Relaxed structures: SrCa2Te3

The Ca and Sr atoms of SrCa2Te3 were arranged in different patterns on the sites that they share. All patterns used one cell of 12 atoms with 6 of these sites, and the atoms and the lattice relaxed.

SrCa2Te3 (C2/m), Immm order, relaxed in HSE06 (VASP):
{"group": "C2/m", "cell": {"a": 7.958, "b": 13.764, "c": 4.583, "beta": 125.16}, "sites": [["Ca", "4g", 0, 0.3341, 0], ["Sr", "2a", 0, 0, 0], ["Te", "2d", 0, 0.5, 0.5], ["Te", "4h", 0, 0.1736, 0.5]]}

SrCa2Te3 (started in C2/m), Immm order, relaxed in PBEsol (VASP):
{"group": "Immm", "cell": {"a": 4.525, "b": 6.424, "c": 13.586}, "sites": [["Ca", "4i", 0, 0, 0.3345], ["Sr", "2a", 0, 0, 0], ["Te", "2d", 0, 0.5, 0], ["Te", "4j", 0, 0.5, 0.3262]]}

SrCa2Te3 (started in C2/m), Immm order, relaxed in r2SCAN (VASP):
{"group": "Immm", "cell": {"a": 4.59, "b": 6.516, "c": 13.783}, "sites": [["Ca", "4i", 0, 0, 0.3341], ["Sr", "2a", 0, 0, 0], ["Te", "2d", 0, 0.5, 0], ["Te", "4j", 0, 0.5, 0.3264]]}

SrCa2Te3 (started in C2/m), Immm order, relaxed in optPBE-vdW (VASP):
{"group": "Immm", "cell": {"a": 4.599, "b": 6.531, "c": 13.813}, "sites": [["Ca", "4i", 0, 0, 0.3343], ["Sr", "2a", 0, 0, 0], ["Te", "2d", 0, 0.5, 0], ["Te", "4j", 0, 0.5, 0.3262]]}

SrCa2Te3 (C2/c), relaxed in PBEsol (VASP):
{"group": "C2/c", "cell": {"a": 7.847, "b": 13.602, "c": 7.844, "beta": 109.43}, "sites": [["Ca", "4e", 0, 0.0842, 0.75], ["Ca", "4e", 0, 0.2524, 0.25], ["Sr", "4e", 0, 0.419, 0.75], ["Te", "4c", 0.25, 0.25, 0], ["Te", "8f", 0.2383, 0.0871, 0.499]]}

SrCa2Te3 (C2/c), relaxed in r2SCAN (VASP):
{"group": "C2/c", "cell": {"a": 7.96, "b": 13.797, "c": 7.956, "beta": 109.42}, "sites": [["Ca", "4e", 0, 0.0841, 0.75], ["Ca", "4e", 0, 0.2517, 0.25], ["Sr", "4e", 0, 0.4186, 0.75], ["Te", "4c", 0.25, 0.25, 0], ["Te", "8f", 0.239, 0.087, 0.4998]]}

SrCa2Te3 (C2/c), relaxed in optPBE-vdW (VASP):
{"group": "C2/c", "cell": {"a": 7.978, "b": 13.828, "c": 7.974, "beta": 109.42}, "sites": [["Ca", "4e", 0, 0.0841, 0.75], ["Ca", "4e", 0, 0.252, 0.25], ["Sr", "4e", 0, 0.4188, 0.75], ["Te", "4c", 0.25, 0.25, 0], ["Te", "8f", 0.2386, 0.0871, 0.4995]]}

SrCa2Te3 (C2/m), C2/m order, relaxed in PBEsol (VASP):
{"group": "C2/m", "cell": {"a": 7.847, "b": 13.59, "c": 7.847, "beta": 109.48}, "sites": [["Ca", "2b", 0, 0.5, 0], ["Ca", "2c", 0, 0, 0.5], ["Ca", "4g", 0, 0.1684, 0], ["Sr", "4h", 0, 0.3339, 0.5], ["Te", "4i", 0.2392, 0, 0.2411], ["Te", "8j", 0.2491, 0.1631, 0.7586]]}

SrCa2Te3 (C2/m), C2/m order, relaxed in r2SCAN (VASP):
{"group": "C2/m", "cell": {"a": 7.959, "b": 13.785, "c": 7.96, "beta": 109.48}, "sites": [["Ca", "2b", 0, 0.5, 0], ["Ca", "2c", 0, 0, 0.5], ["Ca", "4g", 0, 0.1679, 0], ["Sr", "4h", 0, 0.3337, 0.5], ["Te", "4i", 0.2398, 0, 0.242], ["Te", "8j", 0.2493, 0.1632, 0.7586]]}

SrCa2Te3 (C2/m), C2/m order, relaxed in optPBE-vdW (VASP):
{"group": "C2/m", "cell": {"a": 7.977, "b": 13.815, "c": 7.978, "beta": 109.48}, "sites": [["Ca", "2b", 0, 0.5, 0], ["Ca", "2c", 0, 0, 0.5], ["Ca", "4g", 0, 0.168, 0], ["Sr", "4h", 0, 0.3337, 0.5], ["Te", "4i", 0.2395, 0, 0.2416], ["Te", "8j", 0.2492, 0.1631, 0.7587]]}
